Relaxed structures: Na6ZnSn2

In Na6ZnSn2, every Sn atom was replaced by Ga, Sb or Tl. Each began in the structure of Na6ZnSn2, and the atoms and the lattice relaxed within its symmetry.

Na6ZnSn2 (C2/m), relaxed in PBE (SIESTA):
{"group": "C2/m", "cell": {"a": 10.127, "b": 5.479, "c": 9.384, "beta": 98.06}, "sites": [["Na", "4i", 0.026, 0.5, 0.7188], ["Na", "4i", 0.1724, 0, 0.5953], ["Na", "4i", 0.1999, 0.5, 0.0627], ["Sn", "4i", 0.1492, 0, 0.2537], ["Zn", "2a", 0, 0, 0]]}

Na6ZnGa2 (C2/m), relaxed in PBEsol (VASP):
{"group": "C2/m", "cell": {"a": 9.123, "b": 5.293, "c": 10.134, "beta": 107.75}, "sites": [["Ga", "4i", 0.0786, 0, 0.2515], ["Na", "4i", 0.0798, 0.5, 0.7288], ["Na", "4i", 0.1908, 0, 0.5703], ["Na", "4i", 0.1955, 0.5, 0.0908], ["Zn", "2a", 0, 0, 0]]}

Na6ZnGa2 (C2/m), relaxed in PBE (SIESTA):
{"group": "C2/m", "cell": {"a": 9.243, "b": 5.362, "c": 10.316, "beta": 108.05}, "sites": [["Ga", "4i", 0.0787, 0, 0.2546], ["Na", "4i", 0.0801, 0.5, 0.7273], ["Na", "4i", 0.1913, 0, 0.5715], ["Na", "4i", 0.1952, 0.5, 0.0905], ["Zn", "2a", 0, 0, 0]]}

Na6ZnSb2 (C2/m), unstable to distortion according to a learned potential, relaxed in PBEsol (VASP):
{"group": "C2/m", "cell": {"a": 9.187, "b": 5.307, "c": 10.683, "beta": 106.86}, "sites": [["Na", "4i", 0.0793, 0.5, 0.7363], ["Na", "4i", 0.1925, 0, 0.5768], ["Na", "4i", 0.1995, 0.5, 0.0993], ["Sb", "4i", 0.0854, 0, 0.2584], ["Zn", "2a", 0, 0, 0]]}

Na6ZnSb2 (C2/m), unstable to distortion according to a learned potential, relaxed in PBE (SIESTA):
{"group": "C2/m", "cell": {"a": 9.271, "b": 5.359, "c": 10.855, "beta": 106.69}, "sites": [["Na", "4i", 0.0805, 0.5, 0.7384], ["Na", "4i", 0.1939, 0, 0.5789], ["Na", "4i", 0.1993, 0.5, 0.0986], ["Sb", "4i", 0.0866, 0, 0.2638], ["Zn", "2a", 0, 0, 0]]}

Na6ZnTl2 (C2/m), relaxed in PBE (SIESTA):
{"group": "C2/m", "cell": {"a": 9.535, "b": 5.523, "c": 10.842, "beta": 108.18}, "sites": [["Na", "4i", 0.0811, 0.5, 0.7275], ["Na", "4i", 0.1939, 0, 0.5768], ["Na", "4i", 0.1947, 0.5, 0.0881], ["Tl", "4i", 0.0812, 0, 0.2639], ["Zn", "2a", 0, 0, 0]]}

Na6ZnGa2 (C2/m), held on the lattice of Na6ZnSn2, relaxed in PBEsol (VASP):
{"group": "C2/m", "cell": {"a": 9.985, "b": 5.429, "c": 9.226, "beta": 98.16}, "sites": [["Ga", "4i", 0.1318, 0, 0.2462], ["Na", "4i", 0.0398, 0.5, 0.715], ["Na", "4i", 0.1798, 0, 0.5806], ["Na", "4i", 0.1956, 0.5, 0.0668], ["Zn", "2a", 0, 0, 0]]}

Na6ZnGa2 (C2/m), held on the lattice of Na6ZnSn2, relaxed in PBE (SIESTA):
{"group": "C2/m", "cell": {"a": 10.128, "b": 5.478, "c": 9.386, "beta": 98.1}, "sites": [["Ga", "4i", 0.1367, 0, 0.249], ["Na", "4i", 0.0371, 0.5, 0.7145], ["Na", "4i", 0.1789, 0, 0.5815], ["Na", "4i", 0.1959, 0.5, 0.0666], ["Zn", "2a", 0, 0, 0]]}
